TaReS3Se (P3m1)

This crystal was built from TaMoS3Se (P3m1; itself made from MoS2 by substitution) by replacing Mo by Re.

Structure relaxed by PBE+D3(BJ) in a DFT program.

Computing times, on virtual CPUs of a shared Intel Xeon (Granite Rapids) server
Method | k-points | One run
PBE+D3(BJ) | 13×13×3 | 3.3 min on 1 CPU
One run is the wall time to compute the 6-atom cell from scratch, at fixed geometry with those k-points, plus any analysis of its bands, orbitals and charges, which differs between methods.

A machine-learned potential finds that this structure, once disturbed, distorts and gains at least 20 meV per atom. The density of states is a broadened average over interpolated bands, and can be 20% or more from the value at the Fermi level itself. The formation energy's elemental references include the S8 molecule. The spins were started parallel, and another order may lie lower.

The crystal is trigonal (P3m1). Its primitive cell in fractional coordinates:
a, b, c = 3.276, 3.276, 11.77 Å; α, β, γ = 90°, 90°, 120°
S 0.6667 0.3333 0.3837
S 0 0 0.8795
S 0.6667 0.3333 0.1164
Se 0 0 0.6141
Re 0.6667 0.3333 0.7564
Ta 0 0 0.2498

Property | PBE+D3(BJ)
Formation energy (eV/atom) | −0.752
Spin moment per atom (μB) | 0.04
Volume per atom (Å³) | 18.23
Density of states at E_F (states/eV per atom) | 0.70

It has no band gap in PBE+D3(BJ), and the states at the Fermi level are mainly Re d and Ta d.